Relaxed structures: SnPb2Ge3

Films of SnPb2Ge3 with (100) faces were cut to different thicknesses. Each has the bulk's composition, and bare surfaces. Indices refer to the conventional cell of the ordered crystal (I-4m2). On the cubic axes of the simpler crystal in which Pb and Sn aren't told apart, (100) is of the type {110}. The in-plane lattice was held at the bulk's, and all atoms relaxed.

The (100) surface of SnPb2Ge3 (I-4m2), 4.5 Å film, relaxed in PBE (Quantum ESPRESSO):
12
Lattice="4.5017 0 0 0 19.1717 0 0 0 15.2485" pbc="T T F"
Ge 0 14.659 5.997
Ge 0 8.226 6.2
Ge 0 1.826 6.309
Pb 2.251 15.751 7.202
Sn 2.251 9.322 7.27
Pb 2.251 2.939 7.483
Pb 0 12.524 7.765
Pb 0 6.165 8.047
Sn 0 18.908 7.979
Ge 2.251 11.412 8.939
Ge 2.251 17.811 9.049
Ge 2.251 5.073 9.252

The (100) surface of SnPb2Ge3 (I-4m2), 6.7 Å film, relaxed in PBE (Quantum ESPRESSO):
18
Lattice="4.5017 0 0 0 19.1717 0 0 0 17.497" pbc="T T F"
Ge 0 7.993 6.113
Ge 0 14.302 6.096
Ge 0 1.331 6.154
Pb 2.251 2.844 6.946
Pb 2.251 15.777 6.915
Sn 2.251 9.315 7.007
Sn 0 0.474 8.749
Ge 2.251 4.97 8.749
Pb 0 6.939 8.749
Ge 2.251 11.384 8.749
Pb 0 13.37 8.749
Ge 2.251 17.906 8.749
Sn 2.251 9.315 10.49
Pb 2.251 2.844 10.551
Pb 2.251 15.777 10.582
Ge 0 1.331 11.343
Ge 0 7.993 11.384
Ge 0 14.302 11.401

The (100) surface of SnPb2Ge3 (I-4m2), 9.0 Å film, relaxed in PBE (Quantum ESPRESSO):
24
Lattice="4.5017 0 0 0 19.1717 0 0 0 19.7455" pbc="T T F"
Ge 0 8.069 6.037
Ge 0 14.348 6.135
Ge 0 1.379 6.216
Pb 2.251 2.803 7.031
Sn 2.251 9.322 6.96
Pb 2.251 15.714 7.036
Pb 0 6.636 8.532
Pb 0 12.98 8.641
Sn 0 0.178 8.699
Ge 2.251 4.954 8.751
Ge 2.251 11.279 8.784
Ge 2.251 17.783 8.868
Ge 0 8.197 10.878
Ge 0 1.693 10.961
Sn 2.251 9.763 11.046
Ge 0 14.539 10.995
Pb 2.251 3.394 11.105
Pb 2.251 16.222 11.214
Pb 0 6.128 12.709
Pb 0 12.388 12.715
Sn 0 18.908 12.786
Ge 2.251 10.965 13.529
Ge 2.251 4.762 13.611
Ge 2.251 17.655 13.709
